Computed properties of Zr8Zn2CdInC4 (Imm2)

This crystal was derived from Zr4ZnInC2 (P-6m2) by replacing 50% of the In by Cd in an ordered pattern.

r2SCAN: meta-GGA DFT (VASP), gave the structure
PBEsol: plane-wave DFT (VASP), relaxed for itself
SevenNet-l3i5: machine-learned potential, relaxed for itself
N12: plane-wave DFT (VASP), at the r2SCAN geometry

Computing times, on virtual CPUs of a shared Intel Xeon server
Method | k-points | One run
r2SCAN (VASP) | 10×10×10 | 25 min on 16 CPUs
PBEsol (VASP) | 10×10×10 | 7.6 min on 16 CPUs
N12 (VASP) | 10×10×10 | 15 min on 12 CPUs
SevenNet-l3i5 | n/a | under 1 s on 1 CPU
One run is the wall time to compute the 16-atom cell from scratch, at fixed geometry with those k-points, plus any analysis of its bands, orbitals and charges, which differs between methods.

The formation energy's elemental references include diamond-cubic C. N12 is a nonseparable gradient functional of the Minnesota family, fitted to molecules and solids. The density of states is a broadened average over interpolated bands, and can be 20% or more from the value at the Fermi level itself.

The crystal is orthorhombic, Imm2 (No. 44), with a = 3.331 Å, b = 29.576 Å, c = 5.773 Å. Its sites are C 4d (0, 0.1285, 1/3), 4d (0, 0.3718, 0.334); Zn 4d (0, 0.2501, 0.000); Zr 4d (0, 0.4137, 0.999), 4d (0, 0.0864, 0.001), 4d (0, 0.3283, 0.667), 4d (0, 0.1715, 0.666); Cd 2b (1/2, 0, 0.169); In 2a (0, 0, 0.663).

Formation energy (eV/atom): r2SCAN gives −0.688, PBEsol gives −0.617, SevenNet-l3i5 gives −0.619
Volume per atom (Å³): r2SCAN gives 17.77, PBEsol gives 17.27, SevenNet-l3i5 gives 17.92
Bulk modulus (GPa): SevenNet-l3i5 gives 109
Density of states within 0.4 eV of E_F (states/eV per atom): r2SCAN gives 0.59, PBEsol gives 0.66, N12 gives 0.68

It has no band gap in r2SCAN.

At 0 K, SevenNet-l3i5 finds no imaginary vibration in a supercell of 32 atoms.